Crystal record: AgCu (P4/mmm)

The starting structure is that of Cu (Fm-3m), with 1/2 of the Cu replaced by Ag in one ordered arrangement.

The geometry is from r2SCAN (VASP, 500 eV cutoff) under symmetry constraints. Values from PBEsol (Quantum ESPRESSO), the machine-learned potential PET-OMAD-S and MS2 (VASP) follow a separate relaxation.

Computing times, on virtual CPUs of a shared AMD EPYC server
Method | k-points | One run
r2SCAN (VASP) | 13×13×10 | not given
r2SCAN (GPAW) | 13×13×10 | 2.4 min on 2 CPUs
PBEsol (Quantum ESPRESSO) | 13×13×10 | not given
MS2 (VASP) | 13×13×10 | not given
PET-OMAD-S | n/a | under 1 s on 1 CPU
One run is the wall time to compute the 2-atom cell from scratch, at fixed geometry with those k-points, plus any analysis of its bands, orbitals and charges, which differs between methods.

A machine-learned potential finds that this structure, once disturbed, distorts and gains at least 5 meV per atom. The Fermi velocity is from interpolated bands, which at times puts it 10 to 20% too low. The density of states is a broadened average over interpolated bands, and can be 20% or more from the value at the Fermi level itself.

The crystal is tetragonal (P4/mmm). Its primitive cell in extended XYZ format, in Å:
2
Lattice="0 2.774 0 0 0 2.774 3.7537 0 0" pbc="T T T"
Cu 0 0 0
Ag 1.877 1.387 1.387

Property | r2SCAN | PBEsol | PET-OMAD-S | MS2
Formation energy (eV/atom) | 0.119 | 0.103 | 0.098 | 0.112
Volume per atom (Å³) | 14.44 | 14.03 | 14.02 | 14.03
Bulk modulus (GPa) | n/a | n/a | 131 | n/a
Density of states at E_F (states/eV per atom) | 0.28 | 0.29 | n/a | 0.28
Shear modulus (GPa) | n/a | n/a | 42 | n/a
Debye temperature from elasticity (K) | n/a | n/a | 282 | n/a
Highest phonon at Γ (cm⁻¹) | n/a | 213 | 209 | n/a
Mean Fermi velocity (10⁵ m/s) | 10.4 | 10.0 | n/a | 10.1

It has no band gap in r2SCAN.

At 0 K, PBEsol finds no imaginary vibration at the zone centre, though PET-OMAD-S finds a vibration that is very soft or unstable. In r2SCAN it is unstable against its elements.